Computed properties of ZrRu6Ge3Si3 (P-6m2)

ZrRu6Ge3Si3 was derived from ZrCo6Ge3Si3 (P-6m2; itself made from ZrCo6Ge6 by substitution) by replacing Co by Ru.

The geometry is from PBEsol (VASP, 500 eV cutoff) under symmetry constraints. Values from the machine-learned potential PET-OMat-S, r2SCAN (our DFT code) and PBE (our DFT code) follow a separate relaxation.

Computing times, on virtual CPUs of a shared Intel Xeon (Granite Rapids) server
Method | k-points | One run
PBEsol (VASP) | 8×8×4 | not given
PBE (our DFT code) | 8×8×4 | 2.3 min on 2 CPUs
r2SCAN (our DFT code) | 8×8×4 | 1.7 min on 1 CPU
PET-OMat-S | n/a | under 1 s on 1 CPU
One run is the wall time to compute the 13-atom cell from scratch, at fixed geometry with those k-points, plus any analysis of its bands, orbitals and charges, which differs between methods.

A machine-learned potential finds that this structure, once disturbed, distorts and gains at least 121 meV per atom. The density of states is a broadened average over interpolated bands, and can be 20% or more from the value at the Fermi level itself.

data_ZrRu6Ge3Si3
_symmetry_space_group_name_H-M 'P-6m2'
_symmetry_Int_Tables_number 187
_cell_length_a 5.332
_cell_length_b 5.332
_cell_length_c 7.772
_cell_angle_alpha 90
_cell_angle_beta 90
_cell_angle_gamma 120
loop_
_atom_site_label
_atom_site_fract_x
_atom_site_fract_y
_atom_site_fract_z
Si1 0.6667 0.3333 0.5
Si2 0 0 0.3449
Ru1 0.501 0.0019 0.2545
Ge1 0.3333 0.6667 0
Ge2 0.6667 0.3333 0
Ge3 0.3333 0.6667 0.5
Zr1 0 0 0

At 0 K, PET-OMat-S finds it unstable, with imaginary vibration at the zone centre (down to 162i cm⁻¹).

Property | PBEsol | PET-OMat-S | r2SCAN | PBE
Formation energy (eV/atom) | −0.317 | −0.267 | −0.270 | −0.267
Volume per atom (Å³) | 14.72 | 15.24 | 14.91 | 15.20
Density of states within 0.4 eV of E_F (states/eV per atom) | 0.90 | n/a | 0.85 | 0.92

It has no band gap in PBEsol, and the states at the Fermi level are mainly Ru d.